Crystal record: Ta2GeC (P63/mmc)

This crystal was modelled from Ta2GaC (P63/mmc) by replacing Ga by Ge.

How was it computed?
r2SCAN: meta-GGA DFT (our DFT code), gave the structure
HSE06: hybrid DFT (our DFT code), relaxed for itself
PBEsol: plane-wave DFT (our DFT code), relaxed for itself

Computing times, on virtual CPUs of a shared AMD EPYC server
Method | k-points | One run
r2SCAN (our DFT code) | 13×13×3 | 34 s on 1 CPU
PBEsol (our DFT code) | 13×13×3 | 15 s on 1 CPU
OFR2 (VASP) | 13×13×3 | not given
revTPSS (VASP) | 13×13×3 | not given
HSE06 (our DFT code) | 11×11×3 | 30 s on 6 CPUs
One run is the wall time to compute the 8-atom cell from scratch, at fixed geometry with those k-points, plus any analysis of its bands, orbitals and charges, which differs between methods.

The formation energy's elemental references include diamond-cubic C. The resistivity is only the part that phonons cause in a perfect, ordered crystal, by the Boltzmann equation with harmonic phonons and no thermal expansion. In tests, half of 74 compounds measured 1.1 to 2 times r2SCAN's value, or 1.2 to 2.1 times PBEsol's, in part from their defects. A quarter measured more, carbides often several times as much, and a few about a third less than was computed. Spin-orbit coupling is left out, and can matter with Ta: in tests with Ta, W, Re, Ir and Pt, leaving it out put the resistivity 4 to 36% low. The mean over directions is the inverse of the mean conductivity, and is near a polycrystal's value. HSE06 tends to make a metal's bands too wide and its moments too large, so a GGA is often nearer to measurement.

Where are the atoms?
Hexagonal, P63/mmc (No. 194), with a = 3.253 Å, c = 12.348 Å
C 2a (0, 0, 0)
Ge 2c (1/3, 2/3, 1/4)
Ta 4f (2/3, 1/3, 0.0933)

What is known of its stability?
At 0 K, r2SCAN finds no imaginary vibration in a supercell of 400 atoms.

What does the calculation predict?
Formation energy (eV/atom): r2SCAN gives −0.560, HSE06 gives −0.606, PBEsol gives −0.577
Volume per atom (Å³): r2SCAN gives 14.15, HSE06 gives 14.07, PBEsol gives 13.93
Resistivity from phonons at 300 K (mean over directions), in μΩ cm: r2SCAN gives 18.3, PBEsol gives 16.3
Bulk modulus (GPa): HSE06 gives 228, PBEsol gives 226

It has no band gap in r2SCAN, and the states at the Fermi level are mainly Ta d. It has none in HSE06 either.